Crystal record: Ti4Fe2IrRh (P4/mmm)

Ti4Fe2IrRh was derived from Ti2FeIr (Fm-3m) by making a 1 + 1 superlattice of Ir and Rh (001) planes.

VASP relaxed the cell in PBEsol, with PBE PAW potentials (Ti_sv, Fe, Rh_pv, Ir), a 450 eV cutoff, Gaussian smearing of 0.1 eV. That geometry also served for r2SCAN (GPAW). A copy was also relaxed with the machine-learned potential MACE-MPA-0.

Computing times, on virtual CPUs of a shared Intel Xeon server
Method | k-points | One run
PBEsol (VASP) | 9×9×6 | not given
r2SCAN (GPAW) | 9×9×6 | 6.3 min on 8 CPUs
MACE-MPA-0 | n/a | under 1 s on 1 CPU
PBEsol+DMFT (w2dynamics) | 8×8×6 | not given
One run is the wall time to compute the 8-atom cell from scratch, at fixed geometry with those k-points, plus any analysis of its bands, orbitals and charges, which differs between methods. DMFT's k-points and times are for primitive cells, which can have fewer atoms, and one run covers its bands and all the iterations of its loop.

The anisotropy is the energy with the spins across an axis, as a mean over such directions, less that with them along it. Here that axis is the crystal's main axis of symmetry. It is the spin-orbit part alone, with no dipolar or shape energy, for a perfectly ordered crystal at 0 K, from the magnetic force theorem on a finer k-mesh than the one listed (in the first method, 15×15×11). In tests on 17 metals, PBEsol gave the measured sign for 16, but came within a factor of two for only 10. Bulk Ti4Fe2IrRh (1 + 1 superlattice) was computed with parallel spins. At its relaxed geometry under PBEsol, one antiparallel start ends within 15 meV per magnetic atom, so the true order is left open.

The crystal is tetragonal, P4/mmm (No. 123), with a = 4.258 Å, c = 6.004 Å. Its sites are Ti 4i (0, 1/2, 0.250); Fe 1a (0, 0, 0), 1d (1/2, 1/2, 1/2); Rh 1c (1/2, 1/2, 0); Ir 1b (0, 0, 1/2).

Property | PBEsol | MACE-MPA-0 | r2SCAN
Formation energy (eV/atom) | −0.629 | −0.610 | n/a
Spin moment per atom (μB) | 0.18 | n/a | 0.20
Volume per atom (Å³) | 13.61 | 14.16 | n/a
Magnetocrystalline anisotropy (positive for an easy axis), in meV/atom | −0.004 | n/a | n/a

It has no band gap in PBEsol, and the states at the Fermi level are mainly Ti d and Fe d. Dynamical mean-field theory (PBEsol+DMFT in w2dynamics; U = 6.6 eV and J = 0.82 eV on Fe d; U = 4.5 eV and J = 0.67 eV on Rh d; U = 3.7 eV and J = 0.57 eV on Ti d) describes the paramagnet at 600 K. Such results depend on U and J. The paramagnet is a metal whose quasiparticles are damped, so its mass enhancement is rough. It has a mass enhancement of 1.7 and unscreened d moments of up to 0.8 μB.

At 0 K, MACE-MPA-0 finds no imaginary vibration in a supercell of 64 atoms.